Relaxed structures: Mg3O2S

Superlattices of Mg3O2S and Mg3O2Se were built with (0001) interfaces. Each has n planes of S and then n of Se, and n was varied. Indices refer to the conventional cell of the ordered crystal (P-3m1). On the cubic axes of the simpler crystal in which O and S aren't told apart, (0001) is of the type {111}. Each stands free: its atoms and lattice relaxed, so the two kinds of layer share one in-plane lattice. The two pure crystals are given unstrained, in the same structure.

Mg6O4SeS (P-3m1), 2 + 2 superlattice, relaxed in PBEsol (Quantum ESPRESSO):
{"group": "P-3m1", "cell": {"a": 3.245, "c": 32.375}, "sites": [["Mg", "1a", 0, 0, 0], ["Mg", "1b", 0, 0, 0.5], ["Mg", "2c", 0, 0, 0.2554], ["Mg", "2d", "1/3", "2/3", 0.1824], ["Mg", "2d", "1/3", "2/3", 0.4269], ["Mg", "2d", "1/3", "2/3", 0.6715], ["Mg", "2d", "1/3", "2/3", 0.927], ["O", "2d", "1/3", "2/3", 0.0367], ["O", "2d", "1/3", "2/3", 0.291], ["O", "2d", "1/3", "2/3", 0.5365], ["O", "2d", "1/3", "2/3", 0.7821], ["S", "2c", 0, 0, 0.3775], ["Se", "2c", 0, 0, 0.1275]]}

Mg3O2Se (P-3m1), relaxed in PBEsol (Quantum ESPRESSO):
{"group": "P-3m1", "cell": {"a": 3.278, "c": 8.21}, "sites": [["Mg", "1a", 0, 0, 0], ["Mg", "2d", "1/3", "2/3", 0.7134], ["O", "2d", "1/3", "2/3", 0.144], ["Se", "1b", 0, 0, 0.5]]}
